Relaxed structures: SiO2

Films of SiO2 were cut with (001), (100), (110) or (101) faces. Each has the bulk's composition, and bare surfaces. The in-plane lattice was held at the bulk's, and all atoms relaxed.

SiO2 (P42/mnm), relaxed in r2SCAN+D3(BJ) (our DFT code):
{"group": "P4_2/mnm", "cell": {"a": 4.172, "c": 2.665}, "sites": [["O", "4f", 0.1942, 0.8058, 0.5], ["Si", "2a", 0, 0, 0]]}

The (001) surface of SiO2 (P42/mnm), 9.4 Å film, relaxed in HSE06 (our DFT code):
21
Lattice="4.1801 0 0 0 4.1801 0 0 0 21.0377" pbc="T T F"
O 3.233 0.947 6.41
O 0.947 3.233 6.41
Si 2.09 2.09 6.748
Si 0 0 7.691
O 1.241 1.241 7.89
O 2.94 2.94 7.89
O 3.363 0.817 9.167
Si 2.09 2.09 9.237
O 0.817 3.363 9.167
Si 0 0 10.519
O 1.275 1.275 10.519
O 2.905 2.905 10.519
Si 2.09 2.09 11.801
O 3.363 0.817 11.871
O 0.817 3.363 11.871
O 1.241 1.241 13.147
O 2.94 2.94 13.147
Si 0 0 13.347
Si 2.09 2.09 14.29
O 3.233 0.947 14.628
O 0.947 3.233 14.628

The (001) surface of SiO2 (P42/mnm), 9.4 Å film, relaxed in PBEsol (GPAW):
21
Lattice="4.2098 0 0 0 4.2098 0 0 0 21.0377" pbc="T T F"
O 3.263 0.947 6.353
O 0.947 3.263 6.353
Si 2.105 2.105 6.696
Si 0 0 7.657
O 1.248 1.248 7.861
O 2.961 2.961 7.861
O 3.386 0.823 9.15
O 0.823 3.386 9.15
Si 2.105 2.105 9.221
Si 0 0 10.519
O 1.282 1.282 10.519
O 2.928 2.928 10.519
Si 2.105 2.105 11.817
O 3.386 0.823 11.888
O 0.823 3.386 11.888
O 1.248 1.248 13.177
O 2.961 2.961 13.177
Si 0 0 13.381
Si 2.105 2.105 14.342
O 3.263 0.947 14.685
O 0.947 3.263 14.685

The (001) surface of SiO2 (P42/mnm), 9.4 Å film, relaxed in LDA (our DFT code):
21
Lattice="4.1549 0 0 0 4.1549 0 0 0 21.0377" pbc="T T F"
O 3.22 0.935 6.415
O 0.935 3.22 6.415
Si 2.077 2.077 6.744
Si 0 0 7.692
O 1.232 1.232 7.893
O 2.923 2.923 7.893
O 3.341 0.814 9.167
Si 2.077 2.077 9.236
O 0.814 3.341 9.167
Si 0 0 10.519
O 1.264 1.264 10.519
O 2.891 2.891 10.519
Si 2.077 2.077 11.801
O 3.341 0.814 11.871
O 0.814 3.341 11.871
O 1.232 1.232 13.145
O 2.923 2.923 13.145
Si 0 0 13.345
Si 2.077 2.077 14.294
O 3.22 0.935 14.622
O 0.935 3.22 14.622

The (001) surface of SiO2 (P42/mnm), 9.4 Å film, relaxed in r2SCAN+D3(BJ) (our DFT code):
21
Lattice="4.1723 0 0 0 4.1723 0 0 0 21.0377" pbc="T T F"
O 3.229 0.943 6.397
O 0.943 3.229 6.397
Si 2.086 2.086 6.737
Si 0 0 7.682
O 1.237 1.237 7.883
O 2.935 2.935 7.883
O 3.354 0.818 9.165
Si 2.086 2.086 9.235
O 0.818 3.354 9.165
Si 0 0 10.519
O 1.271 1.271 10.519
O 2.902 2.902 10.519
Si 2.086 2.086 11.803
O 3.354 0.818 11.873
O 0.818 3.354 11.873
O 1.237 1.237 13.154
O 2.935 2.935 13.154
Si 0 0 13.355
Si 2.086 2.086 14.301
O 3.229 0.943 14.64
O 0.943 3.229 14.64

The (100) surface of SiO2 (P42/mnm), 8.4 Å film, relaxed in HSE06 (our DFT code):
12
Lattice="4.1801 0 0 0 2.6616 0 0 0 20.9233" pbc="T T F"
O 2.706 0 6.44
Si 2.234 1.331 7.346
O 1.211 0 8.082
O 3.374 1.331 8.634
Si 0.058 0 9.411
O 0.866 1.331 10.214
O 2.956 0 10.709
Si 2.148 1.331 11.512
O 1.284 0 12.289
O 3.301 1.331 12.841
Si 0.144 0 13.578
O 0.616 1.331 14.484

The (100) surface of SiO2 (P42/mnm), 8.4 Å film, relaxed in LDA (our DFT code):
12
Lattice="4.1549 0 0 0 2.6613 0 0 0 20.9233" pbc="T T F"
O 2.708 0 6.458
Si 2.218 1.331 7.355
O 1.195 0 8.086
O 3.344 1.331 8.649
Si 0.053 0 9.418
O 0.869 1.331 10.211
O 2.947 0 10.712
Si 2.13 1.331 11.505
O 1.267 0 12.274
O 3.272 1.331 12.837
Si 0.141 0 13.568
O 0.63 1.331 14.465

The (100) surface of SiO2 (P42/mnm), 8.4 Å film, relaxed in r2SCAN+D3(BJ) (our DFT code):
12
Lattice="4.1723 0 0 0 2.6647 0 0 0 20.9233" pbc="T T F"
O 2.714 0 6.438
Si 2.231 1.332 7.341
O 1.201 0 8.075
O 3.359 1.332 8.638
Si 0.055 0 9.411
O 0.87 1.332 10.21
O 2.956 0 10.714
Si 2.142 1.332 11.512
O 1.273 0 12.285
O 3.288 1.332 12.848
Si 0.145 0 13.582
O 0.628 1.332 14.485

The (110) surface of SiO2 (P42/mnm), 8.9 Å film, relaxed in HSE06 (our DFT code):
18
Lattice="2.6616 0 0 0 5.9116 0 0 0 21.2376" pbc="T T F"
O 0 0 6.512
Si 1.331 0 7.509
O 1.331 1.869 7.538
O 1.331 4.043 7.538
Si 0 2.956 7.787
O 0 0 8.817
O 0 2.956 9.479
Si 0 0 10.619
O 1.331 1.177 10.619
Si 1.331 2.956 10.619
O 1.331 4.734 10.619
O 0 2.956 11.759
O 0 0 12.42
Si 0 2.956 13.451
Si 1.331 0 13.728
O 1.331 1.869 13.7
O 1.331 4.043 13.7
O 0 0 14.726

The (110) surface of SiO2 (P42/mnm), 8.9 Å film, relaxed in LDA (our DFT code):
18
Lattice="2.6613 0 0 0 5.8759 0 0 0 21.2376" pbc="T T F"
O 0 0 6.527
Si 1.331 0 7.522
O 1.331 1.851 7.553
O 1.331 4.025 7.553
Si 0 2.938 7.797
O 0 0 8.829
O 0 2.938 9.482
Si 0 0 10.619
O 1.331 1.173 10.619
Si 1.331 2.938 10.619
O 1.331 4.703 10.619
O 0 2.938 11.755
O 0 0 12.409
Si 0 2.938 13.441
Si 1.331 0 13.716
O 1.331 1.851 13.684
O 1.331 4.025 13.684
O 0 0 14.71

The (110) surface of SiO2 (P42/mnm), 8.9 Å film, relaxed in r2SCAN+D3(BJ) (our DFT code):
18
Lattice="2.6647 0 0 0 5.9005 0 0 0 21.2376" pbc="T T F"
O 0 0 6.507
Si 1.332 0 7.506
O 1.332 1.862 7.54
O 1.332 4.039 7.54
Si 0 2.95 7.788
O 0 0 8.819
O 0 2.95 9.478
Si 0 0 10.619
O 1.332 1.177 10.619
Si 1.332 2.95 10.619
O 1.332 4.723 10.619
O 0 2.95 11.76
O 0 0 12.418
Si 0 2.95 13.449
Si 1.332 0 13.732
O 1.332 1.862 13.698
O 1.332 4.039 13.698
O 0 0 14.73

The (101) surface of SiO2 (P42/mnm), 9.0 Å film, relaxed in HSE06 (our DFT code):
24
Lattice="4.1801 0 0 0 4.9556 0 0 0 21.1572" pbc="T T F"
O 1.376 2.007 6.382
O 0.715 4.485 6.382
Si 1.62 0.635 7.199
Si 0.47 3.112 7.199
O 3.465 2.187 7.847
O 2.806 4.665 7.847
O 1.131 0.91 8.789
O 0.959 3.388 8.789
Si 4.129 2.095 9.452
Si 2.141 4.573 9.452
O 3.306 0.732 10.167
O 2.964 3.21 10.167
O 0.874 2.005 10.99
O 1.216 4.482 10.99
Si 0.051 0.642 11.705
Si 2.039 3.12 11.705
O 3.049 1.827 12.368
O 3.221 4.305 12.368
O 0.716 0.55 13.31
O 1.375 3.028 13.31
Si 2.56 2.102 13.958
Si 3.71 4.58 13.958
O 2.805 0.73 14.775
O 3.466 3.208 14.775

The (101) surface of SiO2 (P42/mnm), 9.0 Å film, relaxed in r2SCAN (our DFT code):
24
Lattice="4.1852 0 0 0 4.9637 0 0 0 21.1572" pbc="T T F"
O 1.377 2.015 6.376
O 0.716 4.497 6.376
Si 1.624 0.639 7.191
Si 0.468 3.121 7.191
O 3.465 2.194 7.842
O 2.813 4.676 7.842
O 1.132 0.913 8.784
O 0.96 3.395 8.784
Si 4.133 2.1 9.45
Si 2.144 4.582 9.45
O 3.309 0.734 10.166
O 2.969 3.216 10.166
O 0.876 2.007 10.991
O 1.216 4.489 10.991
Si 0.052 0.642 11.708
Si 2.041 3.124 11.708
O 3.053 1.828 12.373
O 3.225 4.31 12.373
O 0.72 0.547 13.316
O 1.373 3.029 13.316
Si 2.561 2.102 13.966
Si 3.717 4.584 13.966
O 2.808 0.727 14.782
O 3.47 3.208 14.782

The (101) surface of SiO2 (P42/mnm), 9.0 Å film, relaxed in LDA (our DFT code):
24
Lattice="4.1549 0 0 0 4.9342 0 0 0 21.1572" pbc="T T F"
O 1.257 2.441 6.517
O 0.82 4.908 6.517
Si 1.856 1.088 7.253
Si 0.222 3.555 7.253
O 3.342 2.147 7.831
O 2.89 4.614 7.831
O 1.259 1.023 8.835
O 0.818 3.49 8.835
Si 4.108 2.083 9.447
Si 2.125 4.55 9.447
O 3.359 0.672 10.133
O 2.874 3.139 10.133
O 0.796 2.053 11.024
O 1.281 4.52 11.024
Si 0.047 0.642 11.71
Si 2.03 3.109 11.71
O 2.896 1.702 12.323
O 3.337 4.169 12.323
O 0.813 0.578 13.326
O 1.265 3.045 13.326
Si 2.299 1.637 13.904
Si 3.933 4.104 13.904
O 2.897 0.284 14.641
O 3.335 2.751 14.641

The (101) surface of SiO2 (P42/mnm), 9.0 Å film, relaxed in r2SCAN+D3(BJ) (our DFT code):
24
Lattice="4.1723 0 0 0 4.9506 0 0 0 21.1572" pbc="T T F"
O 1.371 2.035 6.381
O 0.716 4.511 6.381
Si 1.636 0.661 7.195
Si 0.451 3.136 7.195
O 3.448 2.184 7.843
O 2.81 4.66 7.843
O 1.139 0.922 8.788
O 0.947 3.397 8.788
Si 4.121 2.094 9.45
Si 2.137 4.57 9.45
O 3.302 0.728 10.164
O 2.956 3.203 10.164
O 0.87 2.006 10.993
O 1.216 4.481 10.993
Si 0.051 0.64 11.707
Si 2.035 3.115 11.707
O 3.033 1.813 12.369
O 3.225 4.288 12.369
O 0.724 0.55 13.314
O 1.362 3.025 13.314
Si 2.537 2.073 13.962
Si 3.722 4.549 13.962
O 2.802 0.699 14.776
O 3.457 3.174 14.776
